Computed properties of Li2FeS3 (Cm)

Li2FeS3 was built from Na2FeO3 (Cmc21) by replacing Na by Li, then replacing O by S.

How was it computed?
We optimised the atoms and lattice with plane-wave PBEsol in VASP, keeping the symmetry.

Computing times, on virtual CPUs of a shared server
Method | k-points | One run
PBEsol (VASP) | 5×5×5 | 3.5 min on 4 CPUs
One run is the wall time to compute the 12-atom cell from scratch, at fixed geometry with those k-points, plus any analysis of its bands, orbitals and charges, which differs between methods.

The cell's proportions changed by 30% as it relaxed. To within 0.02 Å, the relaxed crystal has the higher symmetry Cmc21. In a test of crystals so near a higher symmetry, about one in twenty had stopped over 1 meV per atom short of its minimum. The density of states is a broadened average over interpolated bands, and can be 20% or more from the value at the Fermi level itself. The formation energy's elemental references include the S8 molecule. Bulk Li2FeS3 was computed with one antiparallel order, which can lower its symmetry. At its relaxed geometry under PBEsol, the parallel order ends about 130 meV per magnetic atom higher, and no other order was tried.

Where are the atoms?
data_Li2FeS3
_symmetry_space_group_name_H-M 'Cm'
_symmetry_Int_Tables_number 8
_cell_length_a 6.939
_cell_length_b 12.13
_cell_length_c 5.219
_cell_angle_alpha 90
_cell_angle_beta 90.02
_cell_angle_gamma 90
loop_
_atom_site_label
_atom_site_fract_x
_atom_site_fract_y
_atom_site_fract_z
S1 0.1887 0.3473 0.5173
S2 0.311 0.153 0.0171
S3 0.8865 0 0.0436
S4 0.1142 0 0.5436
Li1 0.1643 0.3367 0.0155
Li2 0.3354 0.1636 0.5153
Fe1 0.8205 0 0.4331
Fe2 0.1801 0 0.9333

What does the calculation predict?
Property | PBEsol
Formation energy (eV/atom) | −0.712
Volume per atom (Å³) | 18.30
Density of states within 0.4 eV of E_F (states/eV per atom) | 0.46

It has no band gap in PBEsol, and the states at the Fermi level are mainly Fe d and S p.